Relaxed structures from a DFT study of Si on N's site in BN (P63/mmc)

They can include metastable forms and reference structures, such as a clean host or a free molecule. Learned potentials proposed many of the starting structures, and made any amorphous part.

A periodic cell (B48N47Si, net moment 1 μB), relaxed in HSE06:
96
Lattice="3.7508 -6.4965 6.5286 -7.5016 0 6.5286 -5.001 -8.662 0" pbc="T T T"
B -5.003 -7.223 1.342
N -3.743 -7.949 1.356
B -3.749 -9.391 1.495
B -2.496 -7.222 1.488
N -2.505 -5.779 1.535
B -3.75 -5.051 1.478
N -0.002 -1.444 1.542
B -1.255 -0.729 1.482
B -1.252 -5.057 1.621
N -3.752 -3.613 1.583
N -1.253 -3.613 1.637
B -2.501 -2.891 1.608
B -0.002 -2.889 1.627
N -2.502 -1.447 1.584
Si -4.984 -7.205 3.799
B -6.422 -8.027 4.687
B -3.567 -8.035 4.709
B -5.003 -5.567 4.72
B -3.748 -12.269 4.928
N -2.487 -11.568 4.925
N 1.247 -5.045 4.89
N -4.998 -11.547 4.984
B -4.997 -10.106 4.974
B -2.467 -10.138 4.996
N -8.769 -9.379 5.031
N -6.281 -9.414 5.004
N -3.707 -9.431 4.99
N -1.227 -9.391 4.982
B -8.798 -7.936 5.003
B -1.2 -7.944 5.026
N -7.566 -7.215 4.973
N -2.432 -7.223 5.026
N 0.03 -7.212 4.971
B -7.513 -5.761 4.95
B -2.492 -5.768 5.019
B 0.005 -5.769 4.956
N -6.281 -4.988 5.004
N -1.245 -5.046 5.014
B -6.273 -3.562 5.041
B -1.249 -3.603 5.038
B -5.012 -1.432 5
B -7.522 -10.115 5.082
N -3.732 -5.002 5.057
B -3.746 -3.576 5.113
N -5.008 -2.864 5.061
N -2.499 -2.88 5.112
N -2.513 -14.446 7.876
N -1.251 -12.265 7.875
B -3.758 -13.719 8.013
B -2.503 -11.547 8.007
N -3.75 -12.276 8.065
N -10.005 -10.107 8.145
N -2.502 -10.109 8.117
B -1.252 -9.387 8.133
N -8.755 -7.943 8.133
B -0.002 -7.223 8.138
N 0 -5.779 8.127
N -6.251 -12.275 8.208
B -7.503 -11.552 8.224
B -5.001 -11.553 8.162
N -7.503 -10.108 8.216
N -5.002 -10.11 8.193
B -8.753 -9.387 8.163
B -6.252 -9.385 8.21
B -3.753 -9.385 8.174
N -6.254 -7.942 8.215
N -3.752 -7.943 8.212
N -1.251 -7.945 8.181
B -7.503 -7.221 8.181
B -5.003 -7.221 8.222
B -2.503 -7.222 8.202
N -7.505 -5.777 8.191
N -5.003 -5.778 8.228
N -2.501 -5.778 8.22
B -6.253 -5.056 8.211
B -3.753 -5.056 8.229
B -1.251 -5.056 8.19
N -6.255 -3.61 8.202
N -3.753 -3.611 8.231
B -5.003 -2.889 8.198
B -7.517 -14.433 11.416
N -8.758 -13.714 11.375
B -8.743 -12.278 11.409
B -6.255 -12.266 11.436
N -7.498 -11.547 11.41
B -7.489 -10.106 11.449
N -6.245 -9.378 11.44
B -6.236 -7.935 11.441
B -3.757 -7.92 11.436
N -5 -7.205 11.395
N -2.507 -7.209 11.439
B -5.008 -5.766 11.39
N -6.279 -13.707 11.455
N -5.007 -11.539 11.468
B -5.002 -10.095 11.464
N -3.766 -9.353 11.499

A periodic cell (B48N47Si, charge -1), relaxed in HSE06:
96
Lattice="3.7508 -6.4965 6.5286 -7.5016 0 6.5286 -5.001 -8.662 0" pbc="T T T"
N -3.727 -7.955 1.306
B -3.76 -5.051 1.444
B -1.257 -0.715 1.442
B -3.743 -9.378 1.457
B -2.501 -7.229 1.456
N -2.505 -5.778 1.519
N -2.504 -1.446 1.548
N 0 -1.439 1.52
B -5.001 -7.218 1.556
B -1.258 -5.056 1.608
N -3.751 -3.606 1.551
N -1.252 -3.609 1.616
B -2.502 -2.887 1.579
B -0.002 -2.879 1.609
Si -4.992 -7.216 3.763
B -6.377 -8.011 4.764
B -3.615 -8.018 4.766
B -5.003 -5.629 4.777
B -3.749 -12.275 4.915
N -2.491 -11.571 4.906
N 0.025 -7.218 4.947
B 0.004 -5.775 4.937
N 1.248 -5.052 4.863
N -4.999 -11.554 4.986
B -4.998 -10.109 5.025
B -2.478 -10.138 5.002
N -8.767 -9.386 5.016
N -1.231 -9.396 4.967
B -8.787 -7.939 5.009
B -1.213 -7.947 5.023
N -7.558 -7.22 5.039
B -7.508 -5.771 4.993
B -2.496 -5.778 5.046
N -1.245 -5.054 5.004
B -6.269 -3.58 5.037
B -1.249 -3.611 5.028
N -5.007 -2.874 5.034
B -5.009 -1.44 4.97
B -7.516 -10.118 5.089
N -6.276 -9.417 5.078
N -3.714 -9.432 5.052
N -2.441 -7.228 5.07
N -6.278 -5.003 5.056
N -3.734 -5.016 5.096
B -3.747 -3.592 5.101
N -2.499 -2.889 5.091
N -2.523 -14.45 7.827
N -1.25 -12.246 7.829
B -3.748 -13.725 7.98
B -2.49 -11.546 7.981
N -3.745 -12.275 8.055
N -9.999 -10.108 8.114
N -2.5 -10.102 8.1
B -8.75 -9.385 8.144
B -1.25 -9.384 8.114
N -8.748 -7.943 8.112
B -0.001 -7.22 8.113
N -0.004 -5.777 8.097
N -6.247 -12.274 8.197
B -7.498 -11.551 8.214
B -4.991 -11.555 8.156
N -7.499 -10.108 8.209
N -4.997 -10.109 8.192
B -6.248 -9.385 8.204
B -3.748 -9.384 8.165
N -6.25 -7.942 8.213
N -3.752 -7.94 8.209
N -1.251 -7.941 8.168
B -7.501 -7.221 8.169
B -5.001 -7.218 8.216
B -2.501 -7.22 8.193
N -7.505 -5.776 8.185
N -5.004 -5.774 8.221
N -2.502 -5.776 8.211
B -6.255 -5.052 8.199
B -3.753 -5.054 8.218
B -1.249 -5.056 8.174
N -6.254 -3.606 8.187
N -3.75 -3.61 8.22
B -5.001 -2.886 8.179
N -8.757 -13.719 11.344
B -7.514 -14.438 11.399
N -6.273 -13.713 11.432
B -8.746 -12.283 11.396
B -6.254 -12.273 11.422
N -7.498 -11.553 11.385
B -7.494 -10.112 11.426
B -5.002 -10.103 11.448
N -6.247 -9.384 11.414
B -6.239 -7.941 11.414
B -3.755 -7.93 11.408
N -5 -7.214 11.365
N -2.506 -7.217 11.406
B -5.004 -5.772 11.373
N -5.007 -11.545 11.466
N -3.764 -9.365 11.477

A periodic cell (B48N47Si, charge -2, net moment 1 μB), relaxed in HSE06:
96
Lattice="3.7508 -6.4965 6.5286 -7.5016 0 6.5286 -5.001 -8.662 0" pbc="T T T"
B -3.751 -9.381 1.588
N -6.256 -7.938 1.555
N -3.752 -7.94 1.57
B -5.003 -7.218 1.579
B -2.5 -7.222 1.619
N -4.999 -5.776 1.566
N -2.494 -5.778 1.581
B -3.746 -5.057 1.578
B -1.236 -5.063 1.622
N -3.746 -3.612 1.569
N -1.245 -3.613 1.579
B -2.496 -2.891 1.562
B 0.004 -2.886 1.606
N -2.5 -1.446 1.554
N -0.001 -1.442 1.562
B -1.251 -0.719 1.56
B -7.5 -10.113 4.68
B -4.995 -10.108 4.726
N -6.263 -9.412 4.675
N -3.723 -9.423 4.718
B -8.77 -7.932 4.741
N -7.547 -7.211 4.7
N -2.452 -7.217 4.739
N -6.278 -5.011 4.723
N -3.731 -5.023 4.701
B -3.743 -3.602 4.695
N -2.494 -2.888 4.688
B -3.748 -12.275 4.843
N -4.994 -11.557 4.771
N -2.49 -11.565 4.835
B -2.489 -10.124 4.769
N -8.758 -9.383 4.752
N -1.237 -9.388 4.832
B -1.226 -7.934 4.796
B -7.508 -5.768 4.758
B -2.495 -5.774 4.752
N -1.239 -5.049 4.793
B -6.267 -3.591 4.766
B -1.244 -3.611 4.75
N -5.002 -2.876 4.769
B -5 -1.44 4.814
N 0.018 -7.213 4.886
B 0.005 -5.772 4.87
N 1.253 -5.051 4.919
B -6.347 -7.991 5.016
B -3.653 -7.997 5.04
B -5.004 -5.664 5.034
Si -5.008 -7.221 6.115
B -3.756 -13.712 8.105
N -3.753 -12.267 8.115
B -2.498 -11.549 8.143
N -10.004 -10.104 8.144
B -0.002 -7.22 8.123
N -0.006 -5.775 8.111
N -6.254 -12.27 8.163
B -7.505 -11.547 8.209
B -5.003 -11.537 8.17
N -7.508 -10.109 8.242
N -2.492 -10.111 8.203
B -8.753 -9.384 8.203
B -1.247 -9.386 8.167
N -8.759 -7.944 8.217
N -1.242 -7.944 8.198
B -5.002 -7.218 8.168
B -1.263 -5.056 8.167
N -6.253 -3.6 8.219
N -3.752 -3.601 8.244
B -5.001 -2.884 8.204
N -5.001 -10.099 8.267
B -3.737 -9.372 8.334
B -7.496 -7.236 8.342
B -2.504 -7.235 8.332
N -7.494 -5.78 8.258
N -2.506 -5.777 8.264
B -6.234 -5.049 8.341
B -3.768 -5.049 8.35
B -6.262 -9.371 8.351
N -6.283 -7.96 8.518
N -3.716 -7.959 8.505
N -5.001 -5.737 8.515
B -7.506 -14.436 11.431
N -6.268 -13.709 11.364
B -8.748 -12.277 11.425
B -6.254 -12.267 11.388
N -7.502 -11.548 11.426
N -5.013 -11.54 11.357
B -7.499 -10.103 11.419
B -5.004 -10.1 11.408
N -3.762 -9.368 11.398
B -6.242 -7.935 11.438
B -3.753 -7.931 11.427
N -2.499 -7.213 11.432
N -8.751 -13.716 11.471
N -6.25 -9.38 11.456
N -4.997 -7.212 11.489
B -5.002 -5.774 11.457

A periodic cell (B48N47Si, net moment 1 μB), relaxed in HSE06:
96
Lattice="3.7508 -6.4965 6.5286 -7.5016 0 6.5286 -5.001 -8.662 0" pbc="T T T"
B -3.75 -9.382 1.591
N -6.252 -7.939 1.563
N -3.75 -7.94 1.58
B -5.001 -7.218 1.571
B -2.502 -7.219 1.615
N -5.001 -5.775 1.576
N -2.499 -5.775 1.597
B -3.752 -5.054 1.582
B -1.25 -5.053 1.627
N -3.752 -3.609 1.576
N -1.249 -3.611 1.584
B -2.5 -2.888 1.567
B 0.001 -2.887 1.603
N -2.501 -1.444 1.559
N 0.001 -1.444 1.575
B -1.25 -0.72 1.564
B -7.52 -10.12 4.679
N -8.767 -9.382 4.728
N -6.278 -9.419 4.734
B -8.798 -7.938 4.744
B -3.744 -3.579 4.704
N -2.496 -2.885 4.682
B -3.744 -12.272 4.841
N -4.995 -11.55 4.785
N -2.483 -11.571 4.825
B -4.995 -10.11 4.78
B -2.464 -10.141 4.772
N -3.704 -9.434 4.775
N -1.224 -9.394 4.811
B -1.196 -7.947 4.797
N -7.566 -7.217 4.772
N -2.428 -7.225 4.8
B -7.511 -5.765 4.827
B -2.49 -5.771 4.813
N -6.279 -4.99 4.803
N -3.729 -5.003 4.777
N -1.243 -5.049 4.808
B -6.27 -3.564 4.779
B -1.246 -3.607 4.758
N -5.005 -2.867 4.754
B -5.009 -1.433 4.788
N 0.032 -7.213 4.868
B 0.008 -5.771 4.866
N 1.251 -5.047 4.903
B -6.429 -8.036 5.064
B -3.565 -8.045 5.087
B -5.003 -5.567 5.096
Si -5.004 -7.238 5.971
B -3.75 -13.715 8.107
N -3.752 -12.27 8.128
B -2.499 -11.55 8.139
N -10 -10.106 8.141
B 0 -7.218 8.118
N -0.003 -5.774 8.114
N -6.252 -12.271 8.152
B -7.5 -11.549 8.18
B -5 -11.55 8.167
N -7.5 -10.106 8.203
N -2.501 -10.105 8.185
B -8.751 -9.384 8.182
B -1.25 -9.384 8.154
N -8.751 -7.941 8.196
N -1.252 -7.94 8.171
N -7.499 -5.776 8.249
N -2.503 -5.775 8.246
B -1.251 -5.053 8.161
N -6.25 -3.61 8.195
N -3.75 -3.61 8.207
B -5 -2.886 8.183
N -5.001 -10.104 8.25
B -6.253 -9.389 8.302
B -3.747 -9.389 8.296
B -7.507 -7.219 8.301
B -2.494 -7.219 8.29
B -6.253 -5.048 8.303
B -3.748 -5.048 8.306
N -6.26 -7.946 8.427
N -3.741 -7.945 8.424
B -5 -7.218 8.435
N -5.001 -5.765 8.436
N -6.278 -13.709 11.347
B -7.514 -14.435 11.41
B -8.74 -12.28 11.408
B -6.253 -12.269 11.381
N -7.496 -11.55 11.407
N -5.005 -11.542 11.373
B -7.487 -10.11 11.399
B -4.999 -10.098 11.406
N -6.243 -9.381 11.436
N -3.763 -9.357 11.386
B -6.233 -7.939 11.438
B -3.753 -7.923 11.427
N -2.504 -7.21 11.406
N -8.754 -13.715 11.451
N -4.996 -7.206 11.47
B -5.003 -5.767 11.457

A periodic cell (B48N47Si, charge +4, net moment 1 μB), relaxed in HSE06:
96
Lattice="3.7508 -6.4965 6.5286 -7.5016 0 6.5286 -5.001 -8.662 0" pbc="T T T"
N -3.775 -7.927 1.39
N -2.493 -5.771 1.548
N -6.186 -7.918 1.611
N -4.988 -5.845 1.609
B -3.712 -5.028 1.577
B -1.231 -5.044 1.609
N -3.754 -3.614 1.64
N -1.253 -3.609 1.637
B -2.496 -2.891 1.639
B 0.002 -2.909 1.618
N 0 -1.453 1.558
N -2.499 -1.44 1.647
B -1.253 -0.77 1.582
Si -4.842 -7.313 2.761
B -3.634 -8.012 4.431
N -3.743 -9.393 4.703
N -2.495 -7.222 4.683
B -4.983 -10.122 4.839
B -1.228 -7.952 4.827
B -2.48 -5.783 4.814
N -4.994 -11.55 4.923
B -7.508 -10.115 4.895
B -2.478 -10.113 4.876
N -8.747 -9.384 4.924
N -6.225 -9.365 4.881
N -1.244 -9.389 4.866
N -7.517 -7.204 4.943
N 0.003 -7.221 4.912
B -0.001 -5.784 4.937
N -3.756 -5.084 4.872
N -1.25 -5.059 4.887
N -6.275 -5.048 4.934
B -6.259 -3.576 4.926
B -3.748 -3.597 4.886
B -1.245 -3.616 4.907
N -4.998 -2.888 4.905
N -2.495 -2.89 4.88
B -4.997 -1.445 4.949
B -3.752 -12.272 5.017
B -8.778 -7.954 4.962
B -6.375 -7.982 4.97
B -7.536 -5.756 4.96
B -5.029 -5.64 4.966
N -2.495 -11.549 5.055
N 1.252 -5.055 5.066
B -1.253 -12.222 5.206
B 2.453 -5.798 5.208
B -1.262 -13.71 7.24
B -11.245 -9.437 7.996
B -9.954 -7.199 7.991
N -10.007 -10.107 8.082
B -8.75 -9.386 8.097
N -8.754 -7.936 8.068
N -6.256 -7.935 8.137
B -7.494 -7.21 8.128
N -7.501 -5.771 8.147
B -3.784 -13.692 8.181
N -6.263 -12.266 8.211
N -3.762 -12.265 8.194
B -7.514 -11.544 8.188
B -5.03 -11.533 8.198
B -2.537 -11.534 8.174
N -7.512 -10.1 8.153
N -5.011 -10.099 8.181
N -2.503 -10.116 8.192
B -6.262 -9.377 8.163
B -3.765 -9.378 8.189
B -1.257 -9.378 8.19
N -3.753 -7.94 8.184
N -1.251 -7.941 8.206
B -5.002 -7.216 8.17
B -2.508 -7.214 8.204
B -0.009 -7.216 8.199
N -5.002 -5.774 8.175
N -2.502 -5.772 8.216
N 0.007 -5.768 8.214
B -6.247 -5.055 8.174
B -3.753 -5.051 8.196
B -1.263 -5.043 8.216
N -6.255 -3.612 8.169
N -3.759 -3.608 8.195
B -5.004 -2.898 8.154
N -5.014 -11.547 11.488
B -7.495 -10.103 11.469
B -5.007 -10.096 11.47
N -6.251 -9.382 11.457
N -3.754 -9.374 11.475
B -6.254 -7.944 11.482
N -6.266 -13.718 11.595
B -6.257 -12.268 11.562
N -7.509 -11.554 11.595
B -3.754 -7.94 11.558
N -5 -7.21 11.599
N -2.499 -7.212 11.595
B -7.472 -14.461 11.741
N -8.765 -13.708 12.178

A periodic cell (B48N47Si, charge -3), relaxed in HSE06:
96
Lattice="3.7508 -6.4965 6.5286 -7.5016 0 6.5286 -5.001 -8.662 0" pbc="T T T"
N -2.501 -1.446 1.549
N -0.001 -1.441 1.548
B -3.751 -9.38 1.582
N -6.259 -7.94 1.566
N -3.75 -7.941 1.569
B -5.003 -7.219 1.626
B -2.499 -7.224 1.614
N -4.997 -5.774 1.572
N -2.493 -5.778 1.565
B -3.747 -5.058 1.576
B -1.233 -5.066 1.614
N -3.745 -3.612 1.56
N -1.244 -3.614 1.567
B -2.496 -2.891 1.553
B 0.004 -2.885 1.595
B -1.252 -0.718 1.562
N -6.252 -9.407 4.646
B -7.485 -10.107 4.679
B -4.995 -10.108 4.696
N -3.734 -9.414 4.691
B -8.752 -7.926 4.743
N -7.534 -7.205 4.675
N -2.465 -7.211 4.709
B -7.509 -5.767 4.733
B -2.496 -5.775 4.72
N -6.278 -5.024 4.7
N -3.731 -5.035 4.672
B -3.741 -3.617 4.693
B -1.241 -3.612 4.744
N -2.491 -2.89 4.686
B -3.749 -12.276 4.842
N -4.992 -11.561 4.761
N -2.494 -11.561 4.834
B -2.505 -10.113 4.765
N -8.751 -9.381 4.761
N -1.246 -9.382 4.837
B -1.245 -7.925 4.794
N -1.236 -5.048 4.783
B -6.263 -3.609 4.767
N -5 -2.881 4.777
B -4.991 -1.444 4.825
N 0.012 -7.211 4.892
B 0.003 -5.771 4.872
N 1.254 -5.053 4.926
B -6.281 -7.955 4.974
B -3.718 -7.96 4.996
B -5.003 -5.736 4.994
Si -5.01 -7.221 6.189
B -3.756 -13.712 8.111
N -3.753 -12.266 8.109
B -2.496 -11.548 8.146
N -10.004 -10.104 8.128
B -0.004 -7.221 8.124
N -0.007 -5.776 8.113
N -6.253 -12.27 8.163
B -7.505 -11.546 8.207
B -5.002 -11.534 8.172
N -7.508 -10.11 8.243
N -2.492 -10.111 8.203
B -8.753 -9.384 8.194
B -1.247 -9.386 8.166
N -8.758 -7.946 8.208
N -1.242 -7.945 8.203
B -5.003 -7.219 8.187
B -1.266 -5.058 8.172
N -6.253 -3.598 8.212
N -3.751 -3.6 8.242
B -5.001 -2.884 8.196
N -5 -10.098 8.28
N -7.492 -5.781 8.263
N -2.508 -5.777 8.28
B -6.264 -9.368 8.367
B -3.735 -9.369 8.35
B -7.495 -7.241 8.351
B -2.507 -7.238 8.351
B -6.23 -5.047 8.35
B -3.773 -5.048 8.364
N -6.289 -7.963 8.561
N -3.711 -7.962 8.55
N -5.002 -5.729 8.555
B -7.5 -14.437 11.443
N -6.262 -13.708 11.371
B -8.752 -12.274 11.43
B -6.255 -12.264 11.393
N -7.506 -11.545 11.431
N -5.018 -11.537 11.354
B -7.509 -10.097 11.425
B -5.007 -10.1 11.413
N -3.759 -9.374 11.405
B -6.247 -7.934 11.441
B -3.75 -7.935 11.431
N -2.495 -7.215 11.443
N -8.749 -13.715 11.481
N -6.255 -9.38 11.464
N -4.997 -7.214 11.495
B -5 -5.775 11.463

A periodic cell (B48N47Si, charge +4, net moment 1 μB), relaxed in DD-RSH-CAM:
96
Lattice="3.7508 -6.4965 6.5286 -7.5016 0 6.5286 -5.001 -8.662 0" pbc="T T T"
N -3.773 -7.93 1.388
N -2.493 -5.77 1.546
N -6.185 -7.913 1.599
N -4.993 -5.847 1.598
B -3.714 -5.031 1.569
B -1.23 -5.043 1.607
N -3.753 -3.617 1.632
N -1.254 -3.608 1.631
B -2.497 -2.89 1.632
B 0.002 -2.91 1.613
N -0.001 -1.454 1.554
N -2.496 -1.439 1.638
B -1.252 -0.766 1.573
Si -4.841 -7.313 2.751
B -3.62 -8.019 4.431
N -3.743 -9.395 4.709
N -2.492 -7.221 4.691
B -4.983 -10.123 4.843
B -1.226 -7.952 4.838
B -2.478 -5.782 4.821
N -4.993 -11.55 4.921
B -7.509 -10.117 4.901
B -2.477 -10.114 4.882
N -8.748 -9.384 4.934
N -6.228 -9.368 4.885
N -1.243 -9.39 4.878
N 0.003 -7.22 4.921
B -0.001 -5.783 4.94
N -3.754 -5.078 4.875
N -1.249 -5.059 4.888
N -6.274 -5.048 4.942
B -6.261 -3.576 4.934
B -3.748 -3.593 4.892
B -1.245 -3.615 4.907
N -5 -2.886 4.914
N -2.496 -2.89 4.884
B -3.753 -12.274 5.012
B -8.78 -7.954 4.97
B -6.387 -7.991 4.98
N -7.519 -7.204 4.953
B -7.536 -5.756 4.969
B -5.026 -5.623 4.976
B -4.998 -1.444 4.958
N -2.497 -11.55 5.054
N 1.254 -5.056 5.065
B -1.253 -12.221 5.199
B 2.453 -5.8 5.2
B -1.256 -13.712 7.228
B -11.246 -9.442 7.989
B -9.951 -7.196 7.986
N -10.007 -10.106 8.079
B -8.749 -9.386 8.096
N -8.755 -7.937 8.068
N -6.257 -7.936 8.142
B -7.495 -7.211 8.132
N -7.502 -5.773 8.145
B -5.003 -2.898 8.149
B -3.789 -13.693 8.172
N -6.26 -12.266 8.203
N -3.759 -12.267 8.186
B -7.513 -11.545 8.183
B -5.027 -11.534 8.194
B -2.54 -11.528 8.166
N -7.511 -10.101 8.151
N -5.011 -10.101 8.182
N -2.502 -10.112 8.188
B -6.261 -9.377 8.166
B -3.766 -9.376 8.189
B -1.254 -9.377 8.182
N -3.754 -7.939 8.187
N -1.251 -7.94 8.2
B -5.003 -7.216 8.175
B -2.508 -7.214 8.201
B -0.008 -7.219 8.189
N -5.004 -5.773 8.171
N -2.504 -5.772 8.208
N 0.004 -5.771 8.204
B -6.249 -5.054 8.171
B -3.755 -5.05 8.191
B -1.264 -5.043 8.207
N -6.254 -3.611 8.161
N -3.758 -3.607 8.185
N -5.014 -11.547 11.498
B -7.494 -10.102 11.478
B -5.007 -10.096 11.48
N -6.25 -9.382 11.469
N -3.754 -9.374 11.485
B -6.255 -7.944 11.49
N -6.266 -13.718 11.602
B -6.257 -12.268 11.566
N -7.509 -11.554 11.601
B -3.754 -7.941 11.561
N -5 -7.212 11.605
N -2.501 -7.212 11.602
B -7.471 -14.461 11.738
N -8.766 -13.708 12.171

A periodic cell (B48N47Si, charge +3), relaxed in DD-RSH-CAM:
96
Lattice="3.7508 -6.4965 6.5286 -7.5016 0 6.5286 -5.001 -8.662 0" pbc="T T T"
B -3.756 -9.417 1.583
N -6.263 -7.962 1.563
N -3.758 -7.961 1.638
B -0.017 -2.897 1.598
N -2.517 -1.47 1.626
N -0.011 -1.46 1.571
B -1.268 -0.757 1.567
B -5.012 -7.304 1.679
B -2.496 -7.236 1.692
B -1.258 -5.058 1.681
N -1.259 -3.626 1.67
B -2.509 -2.907 1.706
N -2.505 -5.793 1.801
N -3.763 -3.644 1.839
B -3.716 -5.062 1.948
N -5.019 -5.854 2.237
Si -5.154 -6.612 3.982
B -6.507 -7.934 4.506
N -6.308 -9.339 4.639
B -5.016 -10.021 4.696
N -3.75 -9.277 4.729
B -3.605 -7.843 4.71
B -3.753 -12.22 4.848
N -4.997 -11.47 4.809
B -7.533 -10.087 4.829
N -2.508 -11.5 4.867
B -2.501 -10.053 4.858
N -8.796 -9.395 4.915
N -1.244 -9.35 4.943
B 0.022 -5.742 4.944
N 1.252 -5.013 4.873
B -6.232 -3.615 4.941
B -1.226 -3.552 4.911
N -2.495 -2.858 4.905
B -5.033 -1.446 4.919
B -8.862 -7.966 5.012
B -1.193 -7.914 5.004
N -7.628 -7.244 5.011
N 0.034 -7.19 4.97
N -1.221 -4.996 5.009
B -3.72 -3.559 5.04
N -5.001 -2.904 4.953
N -2.432 -7.158 5.056
B -7.57 -5.826 5.112
N -6.159 -5.191 5.105
B -2.433 -5.717 5.174
N -3.705 -4.993 5.352
B -4.943 -5.383 5.987
N -5 -5.754 7.492
B -5.001 -7.285 7.86
B -6.309 -5.034 7.944
N -3.759 -7.954 8.036
N -6.247 -7.944 8.004
B -3.694 -5.028 7.969
N -10.005 -10.122 8.126
B -8.752 -9.396 8.149
B -6.254 -9.397 8.129
B -7.507 -7.234 8.07
B -2.5 -7.238 8.108
N -7.505 -5.784 8.068
N -2.506 -5.787 8.105
N -6.26 -3.624 8.053
N -3.753 -3.619 8.113
B -5.003 -2.892 8.098
B -3.769 -13.735 8.187
N -6.257 -12.281 8.206
B -5.016 -11.558 8.228
B -7.496 -11.549 8.179
N -7.502 -10.111 8.168
N -5.006 -10.118 8.184
B -3.765 -9.402 8.187
N -1.264 -7.966 8.207
N -8.753 -7.948 8.155
B -0.01 -7.239 8.179
N -0.007 -5.792 8.186
B -1.247 -5.059 8.186
N -3.758 -12.289 8.298
N -2.512 -10.132 8.342
B -1.259 -9.403 8.311
B -2.555 -11.553 8.436
N -8.78 -13.696 11.434
B -8.77 -12.245 11.436
N -3.735 -9.428 11.445
B -3.756 -7.955 11.428
N -4.993 -7.217 11.419
N -2.523 -7.228 11.436
B -5.014 -5.761 11.421
B -7.554 -14.438 11.468
B -6.286 -12.275 11.547
N -7.516 -11.535 11.498
B -7.503 -10.092 11.488
B -5.01 -10.114 11.513
N -6.245 -9.381 11.491
B -6.235 -7.933 11.465
N -6.32 -13.717 11.552
N -5.011 -11.558 11.597

A periodic cell (B48N47Si, charge +2, net moment 1 μB), relaxed in DD-RSH-CAM:
96
Lattice="3.7508 -6.4965 6.5286 -7.5016 0 6.5286 -5.001 -8.662 0" pbc="T T T"
N -3.755 -7.947 1.44
B -5.011 -7.275 1.39
B -3.746 -9.41 1.475
N -0.004 -1.445 1.498
B -1.263 -0.75 1.451
B -2.484 -7.217 1.565
N -1.251 -3.609 1.643
B -2.5 -2.896 1.649
B 0.002 -2.89 1.591
N -2.508 -1.456 1.562
N -2.498 -5.781 1.686
B -1.236 -5.047 1.66
B -3.712 -5.056 1.805
N -3.755 -3.633 1.757
N -5.006 -5.868 1.987
Si -4.988 -7.018 3.595
B -6.474 -7.988 4.412
B -3.516 -7.965 4.504
B -4.995 -10.078 4.703
N -6.281 -9.38 4.663
N -3.714 -9.368 4.691
N -4.994 -11.515 4.842
N -7.58 -7.225 4.832
B -3.747 -12.258 4.874
N -2.494 -11.548 4.899
B -7.518 -10.101 4.878
B -2.474 -10.114 4.864
N -8.774 -9.392 4.922
N -1.229 -9.39 4.935
B -8.814 -7.957 4.932
N -2.413 -7.207 4.918
B -7.547 -5.787 4.939
B 0.026 -5.77 4.939
N 1.259 -5.039 4.903
B -1.231 -3.587 4.931
B -1.18 -7.951 4.968
N 0.037 -7.214 4.968
B -2.441 -5.762 4.997
B -4.981 -5.541 4.999
N -6.276 -5.037 5.033
N -1.222 -5.035 4.972
B -6.271 -3.571 5.014
B -3.726 -3.557 5.048
N -5.003 -2.888 5.013
N -2.486 -2.868 4.969
B -5.018 -1.445 4.958
N -3.705 -5.014 5.094
N -2.513 -14.449 7.901
B -3.773 -13.719 8.056
N -10.001 -10.103 8.086
B -8.748 -9.379 8.118
N -8.754 -7.933 8.122
B -0.006 -7.226 8.132
N -0.003 -5.778 8.115
B -4.998 -2.885 8.142
N -6.253 -12.268 8.171
N -3.757 -12.28 8.191
B -7.502 -11.54 8.171
B -5.016 -11.539 8.185
N -7.503 -10.097 8.156
N -5.002 -10.101 8.201
B -6.254 -9.374 8.179
B -3.756 -9.382 8.231
N -1.251 -7.952 8.206
N -6.249 -7.932 8.18
N -3.748 -7.942 8.211
B -7.494 -7.212 8.165
B -4.997 -7.214 8.198
B -2.501 -7.218 8.206
N -7.498 -5.77 8.174
N -4.998 -5.769 8.183
N -2.5 -5.773 8.189
B -6.246 -5.046 8.18
B -3.748 -5.046 8.192
B -1.255 -5.049 8.167
N -6.251 -3.603 8.152
N -3.749 -3.602 8.173
B -2.547 -11.551 8.33
N -2.499 -10.127 8.301
B -1.252 -9.39 8.272
B -8.752 -12.274 11.444
N -4.995 -7.22 11.444
B -5.006 -5.777 11.434
B -7.525 -14.444 11.461
N -8.764 -13.716 11.464
N -6.285 -13.724 11.492
B -6.269 -12.283 11.48
N -7.504 -11.557 11.477
N -5.014 -11.557 11.498
B -7.489 -10.116 11.473
B -5.008 -10.111 11.491
N -6.244 -9.391 11.481
N -3.761 -9.382 11.49
B -6.232 -7.947 11.468
B -3.756 -7.939 11.459
N -2.51 -7.223 11.465
